Trigonal Cd5ZnSe3Te3 from first principles

The starting structure is that of Cd2SeTe (P3m1), with 1/6 of the Cd replaced by Zn in one ordered arrangement.

We optimised the atoms and lattice with plane-wave r2SCAN in our DFT code, keeping the symmetry. We then ran the hybrid HSE06 (VASP) on the result.

Computing times, on virtual CPUs of a shared AMD EPYC server
Method | k-points | One run
r2SCAN (our DFT code) | 7×7×1 | 87 s on 1 CPU
r2SCAN+D4 (our DFT code) | 7×7×1 | 64 s on 1 CPU
TASK (GPAW) | 7×7×1 | not given
Hartree-Fock (VASP) | 4×4×1 | not given
HSE06 (VASP) | 4×4×1 | not given
One run is the wall time to compute the 12-atom cell from scratch, at fixed geometry with those k-points, plus any analysis of its bands, orbitals and charges, which differs between methods. Semilocal runs correct the energies, forces and stresses of HSE06 (VASP) for a coarse k-mesh, and a single run's time leaves them out.

Spin-orbit coupling is left out of the properties listed below, though the crystal holds Te. For the thermal conductivity, force constants were fitted to randomly displaced supercells, with k-meshes of their own, for the phonons' Boltzmann equation with three-phonon, four-phonon and isotope scattering. The crystal is perfect, ordered and at its 0 K volume, and conduction and scattering by electrons are left out. With r2SCAN or PBEsol, half of about 90 measured crystals came within a fifth and nine in ten within a factor of 2, not counting the softest and most anharmonic, for which no value is given. A random alloy can conduct several times less than an ordered one, and tens of times less if its masses differ widely. A learned potential lacks long-range dipole forces, and is typically 10 to 25% from DFT. The HSE06 k-mesh is coarse, which can put its gap about 0.05 eV off.

Trigonal, P3m1 (No. 156), with a = 4.429 Å, c = 21.822 Å
Zn 1a (0, 0, 0.4955)
Se 1a (0, 0, 0.0425), 1a (0, 0, 0.3826), 1a (0, 0, 0.7025)
Cd 1a (0, 0, 0.1639), 1b (1/3, 2/3, 0.0046), 1b (1/3, 2/3, 0.3447), 1a (0, 0, 0.8239), 1b (1/3, 2/3, 0.6643)
Te 1b (1/3, 2/3, 0.2147), 1b (1/3, 2/3, 0.5340), 1b (1/3, 2/3, 0.8747)

At 0 K, r2SCAN finds no imaginary vibration at the zone centre.

Band gap (eV): r2SCAN gives 0.72, HSE06 gives 1.11
Formation energy (eV/atom): r2SCAN gives −0.647
Volume per atom (Å³): r2SCAN gives 30.89
Mean lattice thermal conductivity at 300 K (W/(m K)): r2SCAN gives 3.85

In r2SCAN the gap is direct; the valence edge is mainly Te p. Hartree-Fock typically makes a semiconductor's gap 5.9 eV too wide. Hartree-Fock in the program VASP disagrees on the band gap, giving 6.87 eV. LDA in the program Quantum ESPRESSO disagrees on the band gap, giving 0.10 eV.